Computed properties of ScSiGe (Cmcm)

This crystal was derived from ScAlGe (Cmcm) by replacing Al by Si.

We optimised the atoms and lattice with plane-wave r2SCAN in our DFT code, keeping the symmetry. We then ran RPA@r2SCAN (VASP) on the result. For comparison we relaxed it with PBEsol (our DFT code) and the machine-learned potential PET-MAD-S 1.6.

Computing times, on virtual CPUs of a shared AMD EPYC server
Method | k-points | One run
r2SCAN (our DFT code) | 11×11×7 | 40 s on 1 CPU
r2SCAN (VASP) | 11×11×7 | not given
PBEsol (our DFT code) | 11×11×7 | 40 s on 1 CPU
MS1 (VASP) | 11×11×7 | not given
r2SCAN+rVV10 (our DFT code) | 11×11×7 | 25 s on 1 CPU
HSE06 (our DFT code) | 9×9×6 | 34 s on 6 CPUs
RPA@r2SCAN (VASP) | n/a | not given
PET-MAD-S 1.6 | n/a | under 1 s on 1 CPU
One run is the wall time to compute the 6-atom cell from scratch, at fixed geometry with those k-points, plus any analysis of its bands, orbitals and charges, which differs between methods. The RPA's time for a cell covers about twenty starts of its program, on the primitive cell and several k-meshes, which count as one run.

The RPA's numerical error is about 5 meV per atom in a crystal with a clear gap and 15 in one without, or at times three times that, so it doesn't resolve smaller differences. The density of states is a broadened average over interpolated bands, and can be 20% or more from the value at the Fermi level itself.

Property | r2SCAN | PBEsol | RPA@r2SCAN | PET-MAD-S 1.6
Formation energy (eV/atom) | −0.432 | −0.523 | −0.369 | −0.457
Volume per atom (Å³) | 17.59 | 17.15 | n/a | 17.60
Bulk modulus (GPa) | n/a | 91 | n/a | 85
Density of states at E_F (states/eV per atom) | 0.35 | 0.38 | n/a | n/a
Highest phonon at Γ (cm⁻¹) | n/a | 336 | n/a | 343

It has no band gap in r2SCAN, and the states at the Fermi level are mainly Sc d and Ge p. It has none in HSE06 either. With 15×15×10 k-points in place of 11×11×7, r2SCAN gives a density of states at E_F of 0.39 states/eV per atom.

At 0 K, PBEsol finds no imaginary vibration at the zone centre, though PET-MAD-S 1.6 finds it unstable, with imaginary vibration at the zone centre (down to 42i cm⁻¹).

The crystal is orthorhombic (Cmcm). Its primitive cell in extended XYZ format, in Å:
6
Lattice="1.8597 -5.1308 0 1.8597 5.1308 0 0 0 5.5295" pbc="T T T"
Si 0 0 0
Si 0 0 2.765
Sc 1.86 -1.563 1.382
Sc 1.86 1.563 4.147
Ge 1.86 1.377 1.382
Ge 1.86 -1.377 4.147